Relaxed structures: Mg2CdZnO4

Films of Mg2CdZnO4 with (11-20) faces were cut to different thicknesses. Each has the bulk's composition, and bare surfaces. The in-plane lattice was held at the bulk's, and all atoms relaxed.

Mg2CdZnO4 (R3m), relaxed in vdW-DF (SIESTA):
{"group": "R3m", "cell": {"a": 3.147, "c": 31.251}, "sites": [["Cd", "3a", 0, 0, 0.7505], ["Mg", "3a", 0, 0, 0.2499], ["Mg", "3a", 0, 0, 0.5041], ["O", "3a", 0, 0, 0.1332], ["O", "3a", 0, 0, 0.3681], ["O", "3a", 0, 0, 0.6214], ["O", "3a", 0, 0, 0.877], ["Zn", "3a", 0, 0, 0.9957]]}

The (11-20) surface of Mg2CdZnO4 (R3m), 4.7 Å film, relaxed in PBE (VASP):
24
Lattice="10.4537 0.0002 0 -0.9211 5.2947 0 0 0 16.1028" pbc="T T F"
O 8.991 1.915 6.182
Cd 7.17 3.122 6.411
Zn -0.337 3.32 6.418
O 5.948 1.345 6.539
Mg 2.431 1.373 6.65
O 3.31 3.125 6.59
O 0.636 4.876 6.561
Mg 4.247 4.857 6.677
Zn 0.206 0.375 8.051
O 3.757 0.46 8.051
Cd 7.783 0.77 8.051
O 1.077 2.1 8.051
Mg 4.741 2.248 8.051
Mg 1.956 3.93 8.051
O 5.574 4.092 8.051
O 8.362 4.346 8.051
Mg 4.247 4.857 9.426
Mg 2.431 1.373 9.453
O 3.31 3.125 9.513
O 0.636 4.876 9.542
O 5.948 1.345 9.564
Cd 7.17 3.122 9.692
Zn -0.337 3.32 9.685
O 8.991 1.915 9.921

The (11-20) surface of Mg2CdZnO4 (R3m), 4.7 Å film, relaxed in vdW-DF (SIESTA):
24
Lattice="10.5739 -0.0051 0 -0.9343 5.371 0 0 0 16.1028" pbc="T T F"
O 9.099 1.896 6.173
Cd 7.262 3.155 6.365
O 6.013 1.369 6.523
Zn -0.347 3.346 6.451
Mg 2.451 1.405 6.618
O 3.343 3.182 6.573
Mg 4.301 4.931 6.644
O 0.623 4.957 6.558
Zn 0.2 0.39 8.051
O 3.798 0.482 8.051
Cd 7.88 0.758 8.051
O 1.07 2.162 8.051
Mg 4.796 2.288 8.051
Mg 1.977 4.015 8.051
O 5.65 4.152 8.051
O 8.487 4.353 8.051
Mg 2.451 1.405 9.485
O 3.343 3.182 9.53
Mg 4.301 4.931 9.459
O 0.623 4.957 9.545
O 6.013 1.369 9.58
Cd 7.262 3.155 9.738
Zn -0.347 3.346 9.651
O 9.099 1.896 9.93

The (11-20) surface of Mg2CdZnO4 (R3m), 6.2 Å film, relaxed in vdW-DF (SIESTA):
32
Lattice="10.5739 -0.0051 0 -0.9343 5.371 0 0 0 17.6542" pbc="T T F"
O 9.18 1.683 6.275
Cd 7.286 3.151 6.254
O 6.004 1.446 6.46
O 0.644 4.926 6.493
O 3.376 3.211 6.63
Mg 2.509 1.401 6.668
Mg 4.279 4.994 6.718
Zn -0.355 3.251 6.758
Zn -0.006 0.527 7.333
O 8.539 4.261 7.736
Mg 4.807 2.37 7.937
O 3.816 0.516 8.008
Cd 7.811 0.786 7.973
O 1.079 2.123 7.952
Mg 1.944 4.027 7.986
O 5.631 4.258 8.052
O 6.098 1.572 9.603
O 3.349 3.202 9.646
Mg 2.412 1.342 9.668
Cd 7.344 3.472 9.681
O 0.612 4.808 9.702
Mg 4.34 5.056 9.717
O 9.006 1.576 9.918
Zn -0.473 3.212 10.322
Zn 0.112 0.566 10.896
Mg 4.746 2.309 10.936
O 3.843 0.526 11.024
Mg 2.042 4.087 10.986
O 1.111 2.241 11.161
O 5.537 4.131 11.194
Cd 7.753 0.466 11.4
O 8.713 4.369 11.379

The (11-20) surface of Mg2CdZnO4 (R3m), 7.8 Å film, relaxed in vdW-DF (SIESTA):
40
Lattice="10.5739 -0.0051 0 -0.9343 5.371 0 0 0 19.2056" pbc="T T F"
O 1.446 0.049 5.646
O 9.385 2.188 5.572
Zn -0.243 3.764 5.667
Cd 7.355 3.088 6.165
O 6.055 1.361 6.483
Mg 2.566 1.303 6.609
O 3.367 3.098 6.611
Zn -0.156 0.893 6.697
Mg 4.285 4.868 6.673
O 8.42 4.667 7.272
Cd 7.722 0.727 7.947
O 3.785 0.305 7.953
O 1.096 1.868 8.004
Mg 4.787 2.226 8.044
Mg 2.072 3.713 8.114
O 5.596 4.131 8.068
Mg 2.254 0.957 9.603
O 5.977 1.444 9.603
O 8.744 1.91 9.603
Zn -0.104 2.695 9.603
O 3.382 2.951 9.603
Cd 7.28 3.543 9.603
O 0.836 4.381 9.603
Mg 4.312 4.902 9.603
Mg 2.072 3.713 11.092
O 5.596 4.131 11.138
O 1.096 1.868 11.201
Mg 4.787 2.226 11.161
O 3.785 0.305 11.252
Cd 7.722 0.727 11.259
O 8.42 4.667 11.934
Zn -0.156 0.893 12.509
Mg 4.285 4.868 12.532
Mg 2.566 1.303 12.597
O 3.367 3.098 12.595
O 6.055 1.361 12.723
Cd 7.355 3.088 13.04
Zn -0.243 3.764 13.539
O 1.446 0.049 13.56
O 9.385 2.188 13.633
